Relaxed structures: YInAl2N4

Hydrostatic pressure was applied to YInAl2N4. The atoms and the lattice relaxed at each pressure.

YInAl2N4 (Pmmm), at 2.5 GPa, relaxed in PBEsol (VASP):
{"group": "Pmmm", "cell": {"a": 3.169, "b": 4.508, "c": 6.245}, "sites": [["Al", "2t", 0.5, 0.5, 0.2539], ["In", "1c", 0, 0, 0.5], ["N", "1e", 0, 0.5, 0], ["N", "1g", 0, 0.5, 0.5], ["N", "2s", 0.5, 0, 0.2565], ["Y", "1a", 0, 0, 0]]}

YInAl2N4 (Pmmm), at 5 GPa, relaxed in PBEsol (VASP):
{"group": "Pmmm", "cell": {"a": 3.158, "b": 4.489, "c": 6.221}, "sites": [["Al", "2t", 0.5, 0.5, 0.2538], ["In", "1c", 0, 0, 0.5], ["N", "1e", 0, 0.5, 0], ["N", "1g", 0, 0.5, 0.5], ["N", "2s", 0.5, 0, 0.2565], ["Y", "1a", 0, 0, 0]]}

YInAl2N4 (Pmmm), at 7.5 GPa, relaxed in PBEsol (VASP):
{"group": "Pmmm", "cell": {"a": 3.147, "b": 4.472, "c": 6.198}, "sites": [["Al", "2t", 0.5, 0.5, 0.2537], ["In", "1c", 0, 0, 0.5], ["N", "1e", 0, 0.5, 0], ["N", "1g", 0, 0.5, 0.5], ["N", "2s", 0.5, 0, 0.2565], ["Y", "1a", 0, 0, 0]]}
